Relaxed structures: InBNSb

In InBNSb, every Sb atom was replaced by P, As or Bi. Each began in the structure of InBNSb, and the atoms and the lattice relaxed within its symmetry.

InBNBi (Cm), held on the lattice of InBNSb, relaxed in PBE+D3(BJ) (VASP):
{"group": "Cm", "cell": {"a": 4.433, "b": 5.801, "c": 5.997, "beta": 109.57}, "sites": [["B", "2a", 0.3897, 0, 0.5589], ["Bi", "2a", 0.4053, 0.5, 0.877], ["In", "2a", 0.117, 0.5, 0.2654], ["N", "2a", 0.0881, 0, 0.5488]]}
